Relaxed structures: KHO

In KHO, one K atom in 24 was replaced by Na, Rb or Cs. All runs used one cell of 72 atoms, in which the atoms and the lattice relaxed.

KHO (P21/c), relaxed in HSE06 (doubtful: the cells may differ in a second way, such as a distortion that only some of them made, so their differences needn't come from the stated change):
{"group": "P2_1/c", "cell": {"a": 5.858, "b": 3.957, "c": 7.965, "beta": 113.22}, "sites": [["H", "4e", 0.0763, 0.6288, 0.267], ["K", "4e", 0.2845, 0.2454, 0.5642], ["O", "4e", 0.2165, 0.7252, 0.7859]]}

KHO (P21/c), relaxed in r2SCAN+D3(BJ):
{"group": "P2_1/c", "cell": {"a": 5.539, "b": 3.942, "c": 7.778, "beta": 110.82}, "sites": [["H", "4e", 0.4346, 0.6078, 0.7337], ["K", "4e", 0.2211, 0.2487, 0.4308], ["O", "4e", 0.2912, 0.7324, 0.1995]]}

Na substituting for K in KHO (P21/c), 1 in 24, relaxed in HSE06 (doubtful: the cells may differ in a second way, such as a distortion that only some of them made, so their differences needn't come from the stated change):
72
Lattice="-5.7193 -7.8969 -0.1578 8.5162 0.011 7.6172 -8.6578 0.0217 7.1963" pbc="T T T"
O -4.677 -6.825 1.352
H -3.953 -7.41 1.613
H -3.987 -3.438 1.632
H -3.244 -5.427 1.896
H -3.209 -1.472 1.925
O -2.523 -4.831 2.144
O -2.482 -0.891 2.183
K -5.78 -4.941 3.065
K -0.011 -4.9 3.116
K 0.003 -0.979 3.192
K -8.621 -6.913 4.004
K -2.883 -6.898 4.136
K -2.901 -2.982 4.156
O -6.191 -6.94 5.045
O -0.378 -6.991 5.087
O -0.407 -3.033 5.135
O -6.291 -3.249 5.174
H -5.454 -6.375 5.31
H 0.32 -6.394 5.389
H -5.558 -2.647 5.357
H 0.311 -2.448 5.417
H -4.702 -4.522 5.628
H -4.739 -0.502 5.561
O -9.557 -5.033 5.747
H 1.043 -4.417 5.708
H 1.038 -0.465 5.734
O -3.897 -5.02 5.824
O -4.047 -1.132 5.803
O 1.754 -5.003 6.003
O 1.759 -1.062 5.974
Na -7.376 -4.954 6.603
K -7.221 -1.018 6.711
K -1.455 -4.925 6.835
K -1.53 -0.953 6.816
K 4.232 -4.921 7.003
K 4.247 -0.973 6.994
K -10.12 -6.881 7.651
K -10.072 -2.939 7.678
K -4.392 -6.86 7.803
K -4.403 -2.98 7.799
K 1.367 -6.893 7.954
K 1.332 -2.922 7.966
O -7.599 -6.611 8.44
O -7.601 -2.875 8.644
H -6.921 -7.201 8.79
O -1.885 -6.82 8.813
O -1.89 -2.822 8.803
H -6.881 -3.459 8.915
O 3.801 -2.838 9.007
H -1.159 -7.397 9.085
H -1.177 -3.417 9.074
H -6.126 -5.322 9.177
H -6.126 -1.469 9.242
H -0.451 -5.423 9.364
H -0.447 -1.426 9.381
O -5.422 -0.874 9.534
O -5.398 -4.828 9.577
O 0.255 -4.82 9.636
O 0.256 -0.831 9.675
K -2.934 -4.9 10.504
K -2.921 -0.953 10.495
K 2.761 -0.951 10.675
K -5.822 -6.857 11.485
K -5.808 -2.937 11.5
K -0.146 -2.956 11.632
O -3.339 -6.96 12.498
O -3.294 -3.05 12.513
H -2.607 -6.39 12.764
H -2.602 -2.43 12.784
H -1.895 -0.444 13.041
H -1.771 -4.447 13.101
O -1.189 -1.04 13.33

Na substituting for K in KHO (P21/c), 1 in 24, relaxed in PBEsol:
72
Lattice="-5.4897 -7.8136 -0.0853 8.0842 0.0105 7.4071 -8.3931 0.0155 7.1929" pbc="T T T"
O -4.434 -6.771 1.415
H -3.742 -7.442 1.667
H -3.77 -3.514 1.678
H -3.207 -5.478 1.878
H -3.187 -1.57 1.902
O -2.521 -4.797 2.117
O -2.492 -0.902 2.149
K -5.557 -4.887 3.091
K -0.028 -4.858 3.09
K -0.022 -0.971 3.15
K -8.343 -6.841 4.043
K -2.846 -6.826 4.105
K -2.858 -2.95 4.122
O -5.924 -6.85 5.081
O -0.363 -6.896 5.055
O -0.381 -2.988 5.094
O -6.003 -3.149 5.169
H -5.208 -6.205 5.326
H 0.308 -6.22 5.345
H -5.307 -2.463 5.353
H 0.302 -2.315 5.364
H -4.681 -0.4 5.506
H -4.663 -4.344 5.561
H 0.852 -4.266 5.584
H 0.845 -0.351 5.608
O -4.029 -1.115 5.737
O -9.312 -4.97 5.751
O -3.904 -4.958 5.755
O 1.534 -1.028 5.84
O 1.533 -4.936 5.866
Na -7.094 -4.901 6.619
K -6.988 -1 6.71
K -1.526 -0.95 6.745
K -1.468 -4.875 6.763
K 4.014 -0.965 6.849
K 4.003 -4.868 6.857
K -9.816 -6.819 7.658
K -4.323 -6.793 7.737
K -9.775 -2.916 7.682
K -4.332 -2.949 7.737
K 1.194 -6.82 7.818
K 1.162 -2.893 7.828
O -7.321 -6.612 8.476
O -7.314 -2.872 8.636
O -1.838 -6.766 8.738
O -1.838 -2.819 8.726
H -6.672 -7.287 8.804
H -6.625 -3.535 8.908
O 3.62 -2.828 8.852
H -1.145 -7.432 8.999
H -1.16 -3.498 8.991
H -6.071 -5.403 9.095
H -6.075 -1.571 9.15
H -0.613 -5.472 9.21
H -0.621 -1.514 9.218
O -5.401 -0.893 9.426
O -5.38 -4.791 9.466
O 0.063 -4.789 9.471
O 0.04 -0.823 9.494
K -2.92 -4.856 10.399
K -2.913 -0.949 10.388
K 2.541 -0.946 10.491
K -5.744 -6.792 11.382
K -5.735 -2.913 11.393
K -0.289 -2.922 11.456
O -3.272 -6.862 12.385
O -3.232 -3.016 12.397
H -2.565 -6.216 12.646
H -2.574 -2.314 12.656
H -2.047 -0.34 12.845
H -1.924 -4.298 12.904
O -1.371 -1.015 13.124

Na substituting for K in KHO (P21/c), 1 in 24, relaxed in r2SCAN:
72
Lattice="-5.5855 -7.892 -0.1243 8.2769 0.0104 7.4804 -8.4879 0.0158 7.1491" pbc="T T T"
O -4.548 -6.842 1.368
H -3.843 -7.462 1.624
H -3.874 -3.489 1.638
H -3.205 -5.477 1.879
H -3.174 -1.528 1.905
O -2.505 -4.847 2.123
O -2.464 -0.913 2.158
K -5.634 -4.938 3.061
K -0.007 -4.901 3.093
K 0.007 -0.979 3.16
K -8.461 -6.913 3.992
K -2.864 -6.895 4.092
K -2.878 -2.981 4.11
O -0.377 -6.967 5.043
O -6.047 -6.906 5.042
O -6.127 -3.207 5.13
O -0.397 -3.015 5.085
H -5.318 -6.312 5.289
H 0.306 -6.339 5.336
H -5.416 -2.572 5.317
H 0.299 -2.394 5.36
H -4.679 -0.454 5.507
H -4.65 -4.457 5.565
H 0.958 -4.364 5.622
H 0.95 -0.407 5.648
O -9.38 -5.02 5.72
O -4.011 -1.12 5.742
O -3.871 -5.005 5.76
O 1.65 -4.983 5.91
O 1.652 -1.038 5.88
Na -7.193 -4.952 6.576
K -7.06 -1.017 6.673
K -1.506 -0.956 6.749
K -1.438 -4.926 6.768
K 4.12 -4.918 6.904
K 4.133 -0.976 6.892
K -9.941 -6.887 7.602
K -9.892 -2.943 7.626
K -4.347 -6.859 7.724
K -4.356 -2.981 7.72
K 1.268 -6.888 7.842
K 1.235 -2.92 7.852
O -7.437 -6.652 8.41
O -7.426 -2.912 8.571
H -6.774 -7.277 8.744
O -1.858 -6.838 8.727
O -1.858 -2.846 8.712
H -6.726 -3.525 8.85
O 3.695 -2.854 8.881
H -1.152 -7.452 8.993
H -1.166 -3.476 8.979
H -6.059 -5.388 9.09
H -6.061 -1.534 9.144
H -0.513 -5.475 9.243
H -0.515 -1.479 9.252
O -5.378 -0.904 9.429
O -5.351 -4.843 9.474
O 0.176 -4.84 9.507
O 0.162 -0.842 9.537
K -2.894 -4.903 10.401
K -2.883 -0.951 10.384
K 2.659 -0.961 10.542
K -5.763 -6.86 11.367
K -5.751 -2.943 11.378
K -0.221 -2.955 11.475
O -3.29 -6.932 12.373
O -3.248 -3.04 12.382
H -2.574 -6.331 12.635
H -2.577 -2.386 12.645
H -1.813 -4.4 12.941
H -1.942 -0.399 12.877
O -1.253 -1.025 13.16

Na substituting for K in KHO (P21/c), 1 in 24, relaxed in r2SCAN+D3(BJ):
72
Lattice="-5.5243 -7.8424 -0.1146 8.1767 0.009 7.4067 -8.4021 0.0128 7.0975" pbc="T T T"
O -4.491 -6.808 1.368
H -3.789 -7.434 1.621
H -3.819 -3.484 1.633
H -3.188 -5.461 1.863
H -3.155 -1.536 1.887
O -2.492 -4.824 2.104
O -2.446 -0.918 2.14
K -5.572 -4.906 3.041
K -0.01 -4.873 3.071
K 0.01 -0.975 3.135
K -8.376 -6.873 3.969
K -2.842 -6.852 4.061
K -2.855 -2.963 4.078
O -0.371 -6.915 5.008
O -5.98 -6.847 5.021
O -0.389 -2.99 5.044
O -6.051 -3.173 5.088
H -5.248 -6.253 5.262
H 0.309 -6.282 5.298
H -5.344 -2.534 5.28
H 0.303 -2.362 5.319
H -4.62 -4.413 5.518
H -4.647 -0.434 5.462
H 0.924 -4.32 5.567
H 0.914 -0.384 5.595
O -9.293 -4.983 5.679
O -3.844 -4.967 5.714
O -3.984 -1.108 5.695
O 1.611 -1.023 5.821
O 1.613 -4.945 5.855
Na -7.115 -4.921 6.533
K -6.985 -1.011 6.624
K -1.426 -4.898 6.716
K -1.495 -0.951 6.695
K 4.069 -4.886 6.842
K 4.081 -0.971 6.827
K -9.845 -6.849 7.549
K -9.794 -2.928 7.572
K -4.308 -6.819 7.666
K -4.318 -2.966 7.66
K 1.241 -6.847 7.773
K 1.207 -2.901 7.782
O -7.359 -6.628 8.361
O -7.339 -2.914 8.499
O -1.835 -2.838 8.642
H -6.695 -7.257 8.691
O -1.837 -6.808 8.662
H -6.642 -3.529 8.786
O 3.654 -2.844 8.801
H -1.135 -7.428 8.927
H -1.149 -3.476 8.909
H -6.017 -5.376 9.015
H -6.02 -1.55 9.064
H -0.532 -5.463 9.16
H -0.536 -1.489 9.166
O -5.344 -0.911 9.349
O -5.311 -4.825 9.396
O 0.152 -4.82 9.422
O 0.136 -0.845 9.451
K -2.869 -4.876 10.319
K -2.859 -0.942 10.295
K 2.616 -0.965 10.457
K -5.716 -6.82 11.278
K -5.702 -2.929 11.287
K -0.236 -2.937 11.373
O -3.257 -6.881 12.279
O -3.216 -3.016 12.283
H -2.543 -6.275 12.539
H -2.548 -2.356 12.544
H -1.823 -4.358 12.828
H -1.95 -0.383 12.763
O -1.263 -1.014 13.044

Rb substituting for K in KHO (P21/c), 1 in 24, relaxed in HSE06 (doubtful: the cells may differ in a second way, such as a distortion that only some of them made, so their differences needn't come from the stated change):
72
Lattice="-5.7527 -7.9489 -0.1342 8.5511 -0.0015 7.6494 -8.7046 -0.0031 7.2394" pbc="T T T"
O -4.704 -6.853 1.342
H -3.992 -7.442 1.627
H -3.979 -3.477 1.622
H -3.228 -5.456 1.925
H -3.251 -1.487 1.915
O -2.511 -4.874 2.21
O -2.536 -0.897 2.192
K -5.763 -4.959 3.042
K -0.033 -4.972 3.222
K -0.046 -0.987 3.186
K -8.689 -6.964 4.037
K -2.927 -6.967 4.186
K -2.925 -2.977 4.181
O -6.162 -7.092 5.007
O -6.14 -3.022 4.983
O -0.442 -7.056 5.203
O -0.439 -3.082 5.193
H -5.458 -6.496 5.292
H -5.43 -2.443 5.291
H 0.283 -6.472 5.466
H 0.282 -2.494 5.457
H -4.697 -4.462 5.597
H -4.699 -0.503 5.619
O -9.832 -5.064 5.716
H 1.04 -0.517 5.741
H 1.034 -4.484 5.753
O -4.002 -5.067 5.888
O -3.971 -1.071 5.906
O 1.754 -5.073 6.018
O 1.759 -1.093 6.035
K -7.252 -0.986 6.744
Rb -7.241 -4.975 6.754
K -1.507 -4.977 6.887
K -1.489 -1.014 6.895
K 4.251 -4.98 7.007
K 4.246 -1.002 7.018
K -10.158 -6.959 7.742
K -10.169 -2.975 7.736
K -4.386 -6.959 7.873
K -4.385 -2.967 7.884
K 1.349 -6.952 8.006
K 1.362 -2.984 8.003
O -7.676 -6.912 8.809
O -7.676 -2.85 8.772
O -1.905 -6.851 8.872
O -1.906 -2.896 8.88
H -6.941 -7.493 9.049
H -6.958 -3.444 9.028
O 3.858 -2.893 8.985
H -1.189 -7.443 9.139
H -1.184 -3.481 9.147
H -6.19 -5.474 9.329
H -6.204 -1.477 9.308
H -0.428 -5.455 9.443
H -0.436 -1.494 9.432
O -5.474 -4.871 9.57
O -5.474 -0.898 9.568
O 0.297 -4.877 9.718
O 0.29 -0.913 9.697
K -2.982 -4.969 10.581
K -2.997 -0.997 10.585
K 2.774 -0.986 10.691
K -5.884 -6.977 11.557
K -5.889 -2.988 11.558
K -0.117 -2.978 11.679
O -3.393 -7.071 12.547
O -3.408 -3.064 12.549
H -2.685 -6.471 12.821
H -2.678 -2.494 12.824
H -1.985 -4.459 13.096
H -1.913 -0.519 13.131
O -1.19 -1.102 13.398

Rb substituting for K in KHO (P21/c), 1 in 24, relaxed in PBEsol:
72
Lattice="-5.5099 -7.8728 -0.0653 8.1064 -0.0036 7.4366 -8.4268 -0.001 7.2331" pbc="T T T"
O -4.442 -6.801 1.408
H -3.763 -7.476 1.678
H -3.754 -3.549 1.676
H -3.193 -5.514 1.903
H -3.21 -1.58 1.896
O -2.511 -4.843 2.173
O -2.531 -0.902 2.162
K -5.535 -4.912 3.074
K -0.042 -4.925 3.18
K -0.052 -0.978 3.15
K -8.395 -6.897 4.07
K -2.872 -6.901 4.148
K -2.872 -2.95 4.143
O -5.879 -7.001 5.032
O -5.859 -2.988 5.019
O -0.398 -3.036 5.149
O -0.397 -6.977 5.159
H -5.212 -6.317 5.307
H -5.184 -2.318 5.311
H 0.289 -6.302 5.411
H 0.288 -2.363 5.406
H -4.639 -4.317 5.536
H 0.849 -4.334 5.627
H -4.649 -0.387 5.559
H 0.856 -0.405 5.614
O -9.573 -4.998 5.714
O -3.977 -5.006 5.813
O -3.953 -1.043 5.834
O 1.532 -5.011 5.883
O 1.536 -1.075 5.897
Rb -7.015 -4.925 6.737
K -7.005 -0.978 6.738
K -1.499 -4.929 6.81
K -1.483 -1.001 6.816
K 4.013 -4.932 6.866
K 4.009 -0.991 6.874
K -9.845 -6.89 7.736
K -9.857 -2.945 7.731
K -4.323 -6.892 7.799
K -4.323 -2.941 7.805
K 1.178 -6.888 7.865
K 1.189 -2.959 7.863
O -7.369 -6.847 8.789
O -1.851 -6.799 8.79
O -1.852 -2.88 8.795
O 3.673 -2.88 8.839
O -7.375 -2.841 8.762
H -6.673 -7.52 9.022
H -1.171 -7.479 9.048
H -6.694 -3.524 9.006
H -1.166 -3.553 9.054
H -6.118 -5.527 9.233
H -6.125 -1.569 9.213
H -0.601 -5.514 9.277
H -0.603 -1.594 9.269
O -5.44 -4.839 9.469
O 0.087 -4.845 9.541
O -5.432 -0.898 9.46
O 0.088 -0.926 9.525
K -2.96 -4.921 10.462
K -2.968 -0.986 10.468
K 2.558 -0.981 10.511
K -5.797 -6.909 11.449
K -5.802 -2.957 11.448
K -0.273 -2.951 11.503
O -3.32 -6.997 12.43
O -3.336 -3.013 12.43
H -2.652 -6.304 12.689
H -2.639 -2.355 12.695
H -2.137 -4.31 12.893
H -2.063 -0.405 12.93
O -1.378 -1.08 13.185

Rb substituting for K in KHO (P21/c), 1 in 24, relaxed in r2SCAN:
72
Lattice="-5.5995 -7.9663 -0.1031 8.2844 -0.0009 7.5063 -8.5124 -0.002 7.1925" pbc="T T T"
O -4.553 -6.882 1.362
H -3.864 -7.511 1.637
H -3.852 -3.538 1.633
H -3.181 -5.521 1.905
H -3.202 -1.542 1.898
O -2.486 -4.899 2.179
O -2.512 -0.911 2.167
K -5.599 -4.968 3.045
K -0.02 -4.982 3.189
K -0.033 -0.988 3.156
K -8.506 -6.979 4.02
K -2.894 -6.983 4.135
K -2.893 -2.984 4.13
O -5.988 -7.092 4.98
O -5.968 -3.018 4.968
O -0.419 -7.061 5.148
O -0.419 -3.073 5.138
H -5.309 -6.454 5.26
H -5.282 -2.396 5.264
H 0.278 -6.433 5.404
H 0.278 -2.446 5.397
H -4.625 -4.42 5.537
H -4.633 -0.449 5.56
O -9.646 -5.057 5.679
H 0.948 -4.439 5.664
H 0.956 -0.464 5.65
O -3.954 -5.064 5.817
O -3.925 -1.056 5.839
O 1.642 -5.069 5.924
O 1.649 -1.083 5.94
Rb -7.078 -4.987 6.706
K -7.067 -0.992 6.707
K -1.475 -4.987 6.815
K -1.457 -1.015 6.824
K 4.126 -4.992 6.906
K 4.122 -1.003 6.917
K -9.955 -6.97 7.684
K -9.967 -2.979 7.68
K -4.343 -6.971 7.785
K -4.342 -2.973 7.791
K 1.245 -6.966 7.887
K 1.257 -2.99 7.885
O -7.481 -6.936 8.743
O -7.486 -2.871 8.716
O -1.871 -6.877 8.777
O -1.872 -2.914 8.784
O 3.742 -2.913 8.863
H -6.773 -7.56 8.978
H -1.179 -7.509 9.037
H -6.792 -3.506 8.962
H -1.174 -3.539 9.046
H -6.104 -5.536 9.234
H -6.115 -1.53 9.212
H -0.498 -5.518 9.314
H -0.503 -1.552 9.304
O -5.414 -4.895 9.472
O -5.409 -0.909 9.461
O 0.202 -4.899 9.583
O 0.201 -0.932 9.564
K -2.935 -4.977 10.468
K -2.946 -0.999 10.473
K 2.671 -0.987 10.548
K -5.818 -6.992 11.432
K -5.822 -2.992 11.431
K -0.203 -2.985 11.524
O -3.339 -7.081 12.415
O -3.355 -3.052 12.416
H -2.658 -6.436 12.679
H -2.647 -2.442 12.685
H -2.041 -4.412 12.924
H -1.96 -0.466 12.964
O -1.262 -1.091 13.225

Rb substituting for K in KHO (P21/c), 1 in 24, relaxed in r2SCAN+D3(BJ):
72
Lattice="-5.5447 -7.907 -0.0971 8.197 -0.0011 7.437 -8.4365 -0.0014 7.1415" pbc="T T T"
O -4.499 -6.841 1.358
H -3.812 -7.473 1.633
H -3.8 -3.53 1.63
H -3.166 -5.499 1.887
H -3.187 -1.549 1.88
O -2.499 -0.914 2.148
O -2.472 -4.873 2.161
K -5.545 -4.933 3.028
K -0.035 -0.981 3.131
K -0.019 -4.946 3.163
K -8.428 -6.925 3.996
K -2.869 -6.931 4.104
K -2.868 -2.961 4.099
O -5.924 -7.028 4.947
O -5.906 -2.986 4.94
O -0.41 -6.998 5.109
O -0.409 -3.038 5.099
H -5.247 -6.388 5.227
H -5.22 -2.36 5.233
H 0.286 -6.368 5.365
H 0.286 -2.408 5.359
H -4.601 -4.369 5.49
H -4.609 -0.427 5.512
O -9.57 -5.007 5.636
H 0.918 -4.387 5.611
H 0.926 -0.443 5.598
O -3.929 -5.015 5.768
O -3.902 -1.036 5.791
O 1.611 -5.02 5.87
O 1.618 -1.064 5.886
Rb -7.02 -4.948 6.655
K -7.004 -0.985 6.66
K 4.079 -4.954 6.846
K -1.465 -4.948 6.761
K -1.447 -1.005 6.771
K 4.077 -0.993 6.859
K -9.866 -6.918 7.629
K -9.879 -2.958 7.626
K -4.31 -6.918 7.724
K -4.308 -2.952 7.73
K 1.225 -6.916 7.821
K 1.238 -2.969 7.819
O -7.406 -6.894 8.677
O -1.85 -6.835 8.709
O -7.413 -2.86 8.656
O -1.852 -2.904 8.717
O 3.707 -2.903 8.79
H -6.7 -7.521 8.916
H -6.72 -3.498 8.901
H -1.16 -7.47 8.969
H -1.155 -3.531 8.979
H -6.078 -1.536 9.136
H -6.069 -5.513 9.157
H -0.516 -5.495 9.233
H -0.521 -1.56 9.224
O -5.381 -4.868 9.396
O -5.374 -0.912 9.386
O 0.183 -4.872 9.501
O 0.181 -0.935 9.482
K -2.916 -4.941 10.385
K -2.925 -0.994 10.391
K 2.638 -0.979 10.457
K -5.774 -6.94 11.343
K -5.779 -2.968 11.343
K -0.212 -2.963 11.432
O -3.309 -7.018 12.317
O -3.327 -3.017 12.321
H -2.631 -6.37 12.582
H -2.62 -2.405 12.59
H -2.052 -4.359 12.813
H -1.969 -0.444 12.854
O -1.272 -1.073 13.114

Cs substituting for K in KHO (P21/c), 1 in 24, relaxed in HSE06 (doubtful: the cells may differ in a second way, such as a distortion that only some of them made, so their differences needn't come from the stated change):
72
Lattice="-5.7763 -7.9757 -0.1362 8.5845 0.0009 7.6776 -8.7387 -0.003 7.2659" pbc="T T T"
O -4.721 -6.866 1.323
H -4.02 -7.457 1.627
H -3.988 -3.488 1.618
H -3.224 -5.463 1.932
H -3.275 -1.49 1.915
O -2.504 -4.89 2.228
O -2.563 -0.898 2.194
K -5.764 -4.971 3.032
K -0.072 -0.987 3.187
K -0.039 -4.998 3.263
K -8.742 -6.997 4.033
K -2.933 -6.996 4.204
K -2.935 -2.981 4.2
O -6.113 -2.986 4.936
O -6.157 -7.164 4.977
O -0.451 -7.087 5.246
O -0.448 -3.096 5.226
H -5.469 -6.558 5.28
H -5.417 -2.411 5.28
H 0.28 -6.506 5.496
H 0.276 -2.509 5.479
H -4.678 -4.475 5.608
O -9.992 -5.084 5.686
H -4.693 -0.509 5.651
H 1.04 -4.507 5.781
H 1.057 -0.537 5.756
O -3.995 -5.088 5.906
O 1.759 -5.098 6.039
O -3.951 -1.051 5.953
O 1.776 -1.098 6.076
Cs -7.31 -4.992 6.76
K -7.278 -0.975 6.767
K -1.508 -4.997 6.916
K -1.475 -1.032 6.93
K 4.267 -5.002 7.014
K 4.258 -1.003 7.042
K -10.216 -6.994 7.781
K -10.235 -2.974 7.774
K -4.381 -6.981 7.903
K -4.382 -2.966 7.931
K 1.354 -6.971 8.032
K 1.384 -2.998 8.029
O -7.726 -6.973 8.922
O -1.907 -6.856 8.91
O -1.909 -2.906 8.926
O -7.725 -2.815 8.856
O 3.889 -2.904 8.993
H -6.974 -7.547 9.123
H -7.005 -3.414 9.087
H -1.193 -7.456 9.165
H -1.184 -3.49 9.184
H -6.196 -5.485 9.396
H -6.237 -1.463 9.355
H -0.41 -5.456 9.487
H -0.428 -1.494 9.458
O -5.48 -4.877 9.619
O -5.492 -0.896 9.599
O 0.307 -0.921 9.715
O 0.324 -4.891 9.764
K -2.992 -4.987 10.631
K -3.03 -1.006 10.641
K 2.786 -0.977 10.706
K -5.915 -7.01 11.595
K -5.924 -2.993 11.603
K -0.109 -2.963 11.692
O -3.423 -7.126 12.579
O -3.454 -3.05 12.587
H -2.731 -6.505 12.851
H -2.708 -2.502 12.865
H -2.088 -4.445 13.105
H -1.907 -0.541 13.19
O -1.179 -1.121 13.449

Cs substituting for K in KHO (P21/c), 1 in 24, relaxed in PBEsol:
72
Lattice="-5.527 -7.8945 -0.0659 8.1312 -0.0031 7.4598 -8.4545 0.0003 7.2577" pbc="T T T"
O -4.45 -6.813 1.395
H -3.777 -7.489 1.678
H -3.757 -3.561 1.675
H -3.189 -5.525 1.907
H -3.226 -1.583 1.896
O -2.505 -4.858 2.185
O -2.55 -0.903 2.164
K -5.534 -4.921 3.07
K -0.044 -4.946 3.216
K -0.068 -0.978 3.153
K -8.437 -6.923 4.067
K -2.873 -6.927 4.163
K -2.875 -2.952 4.155
O -5.859 -7.054 5.001
O -5.82 -2.957 4.989
O -0.397 -7.006 5.198
O -0.402 -3.045 5.179
H -5.211 -6.36 5.294
H -5.157 -2.287 5.308
H 0.29 -6.328 5.44
H 0.287 -2.374 5.431
H -4.618 -4.327 5.54
H -4.648 -0.387 5.585
H 0.872 -0.422 5.626
O -9.723 -5.007 5.684
H 0.852 -4.351 5.653
O -3.97 -5.026 5.821
O 1.534 -5.03 5.904
O 1.547 -1.085 5.936
O -3.935 -1.019 5.873
Cs -7.091 -4.939 6.735
K -1.499 -4.944 6.835
K -7.023 -0.974 6.761
K -1.471 -1.014 6.847
K 4.022 -4.951 6.876
K 4.016 -0.991 6.896
K -9.89 -6.918 7.769
K -4.327 -6.911 7.826
K -9.91 -2.943 7.763
K -4.327 -2.942 7.839
K 1.181 -6.906 7.89
K 1.205 -2.973 7.887
O -1.855 -6.803 8.823
O -1.859 -2.892 8.832
O 3.699 -2.892 8.849
O -7.408 -2.814 8.848
O -7.395 -6.896 8.891
H -6.688 -7.569 9.091
H -1.179 -7.489 9.071
H -1.17 -3.563 9.085
H -6.728 -3.506 9.065
H -6.128 -5.539 9.297
H -0.591 -5.519 9.315
H -6.147 -1.556 9.258
H -0.599 -1.605 9.292
O -5.455 -4.843 9.516
O -5.443 -0.889 9.485
O 0.102 -0.945 9.543
O 0.101 -4.856 9.581
K -2.974 -4.934 10.5
K -2.993 -0.992 10.513
K 2.566 -0.978 10.526
K -5.827 -6.939 11.488
K -5.836 -2.958 11.49
K -0.27 -2.94 11.519
O -3.348 -7.056 12.458
O -3.383 -2.985 12.461
H -2.706 -6.334 12.71
H -2.667 -2.35 12.731
H -2.242 -4.292 12.896
H -2.062 -0.421 12.984
O -1.374 -1.095 13.232

Cs substituting for K in KHO (P21/c), 1 in 24, relaxed in r2SCAN:
72
Lattice="-5.6217 -7.9889 -0.1043 8.3159 0.0009 7.5337 -8.5461 -0.0013 7.2203" pbc="T T T"
O -4.568 -6.893 1.348
H -3.886 -7.523 1.637
H -3.858 -3.551 1.631
H -3.176 -5.529 1.91
H -3.224 -1.544 1.899
O -2.478 -4.914 2.193
O -2.537 -0.911 2.17
K -5.6 -4.977 3.041
K -0.022 -5.004 3.228
K -0.055 -0.988 3.158
K -8.554 -7.007 4.018
K -2.898 -2.985 4.145
K -2.898 -7.011 4.151
O -5.973 -7.154 4.947
O -5.935 -2.978 4.932
O -0.423 -7.091 5.19
H -5.313 -6.507 5.245
O -0.425 -3.082 5.169
H -5.26 -2.358 5.257
H 0.278 -6.463 5.435
H 0.275 -2.457 5.422
H -4.603 -4.429 5.544
O -9.815 -5.065 5.646
H -4.629 -0.451 5.59
H 0.951 -4.457 5.692
H 0.973 -0.482 5.665
O -3.945 -5.083 5.829
O 1.644 -5.089 5.948
O -3.903 -1.03 5.884
O 1.662 -1.09 5.984
Cs -7.163 -5.001 6.705
K -7.09 -0.987 6.733
K -1.474 -5.002 6.843
K 4.137 -5.011 6.916
K -1.442 -1.028 6.86
K 4.132 -1.002 6.944
K -10.009 -7 7.722
K -10.029 -2.977 7.716
K -4.345 -6.989 7.816
K -4.343 -2.971 7.832
K 1.25 -6.984 7.915
K 1.277 -3.004 7.913
O -1.874 -6.878 8.813
O -1.878 -2.926 8.828
O -7.53 -2.838 8.809
O -7.521 -6.994 8.854
O 3.772 -2.926 8.874
H -6.836 -3.481 9.028
H -6.799 -7.615 9.054
H -1.185 -7.518 9.063
H -1.176 -3.548 9.082
H -6.115 -5.549 9.304
H -0.498 -1.557 9.332
H -6.145 -1.516 9.26
H -0.484 -5.518 9.359
O -5.429 -4.899 9.527
O -5.425 -0.902 9.489
O 0.224 -4.91 9.631
O 0.216 -0.947 9.586
K -2.95 -4.99 10.513
K -2.978 -1.007 10.526
K 2.681 -0.98 10.563
K -5.852 -7.023 11.476
K -5.862 -2.993 11.479
K -0.199 -2.971 11.544
O -3.369 -7.14 12.449
O -3.407 -3.028 12.454
H -2.711 -6.469 12.707
H -2.68 -2.443 12.728
H -2.156 -4.39 12.929
H -1.957 -0.487 13.025
O -1.255 -1.11 13.28

Cs substituting for K in KHO (P21/c), 1 in 24, relaxed in r2SCAN+D3(BJ):
72
Lattice="-5.5656 -7.9302 -0.0986 8.2278 0 7.4639 -8.4682 -0.0005 7.1673" pbc="T T T"
O -4.511 -6.854 1.344
H -3.832 -7.487 1.634
H -3.805 -3.544 1.628
H -3.159 -5.507 1.891
H -3.208 -1.551 1.88
O -2.524 -0.912 2.15
O -2.463 -4.889 2.174
K -5.541 -4.943 3.024
K -0.056 -0.981 3.131
K -0.019 -4.969 3.202
K -8.475 -6.952 3.991
K -2.871 -6.961 4.119
K -2.87 -2.962 4.113
O -5.906 -7.089 4.911
O -5.869 -2.948 4.907
O -0.41 -7.03 5.149
O -0.412 -3.047 5.13
H -5.248 -6.44 5.213
H -5.194 -2.323 5.226
H 0.288 -6.399 5.396
H 0.285 -2.418 5.384
H -4.577 -4.377 5.497
H -4.603 -0.43 5.539
O -9.739 -5.013 5.601
H 0.922 -4.405 5.639
H 0.945 -0.46 5.611
O -3.918 -5.034 5.779
O -3.877 -1.01 5.833
O 1.612 -5.042 5.894
O 1.632 -1.071 5.93
Cs -7.109 -4.964 6.65
K -7.024 -0.983 6.685
K -1.462 -4.963 6.788
K -1.43 -1.015 6.807
K 4.088 -4.976 6.855
K 4.087 -0.991 6.886
K -9.918 -6.947 7.664
K -9.938 -2.959 7.659
K -4.312 -6.935 7.755
K 1.231 -6.935 7.849
K -4.309 -2.954 7.766
K 1.258 -2.984 7.847
O -1.852 -6.835 8.744
O -7.454 -2.829 8.749
O -7.441 -6.951 8.781
O -1.856 -2.917 8.759
O 3.738 -2.917 8.802
H -6.723 -7.575 8.988
H -1.165 -7.478 8.994
H -6.761 -3.475 8.963
H -1.156 -3.541 9.015
H -6.079 -5.528 9.223
H -6.106 -1.523 9.183
H -0.499 -5.494 9.276
H -0.514 -1.566 9.252
O -5.396 -4.874 9.448
O -5.388 -0.906 9.411
O 0.197 -0.95 9.504
O 0.207 -4.884 9.551
K -2.931 -4.955 10.427
K -2.955 -1.004 10.442
K 2.65 -0.972 10.47
K -5.806 -6.973 11.386
K -5.819 -2.969 11.388
K -0.206 -2.952 11.453
O -3.338 -7.081 12.348
O -3.381 -2.992 12.357
H -2.685 -6.404 12.606
H -2.654 -2.407 12.631
H -2.169 -4.336 12.815
H -1.965 -0.466 12.914
O -1.265 -1.093 13.168
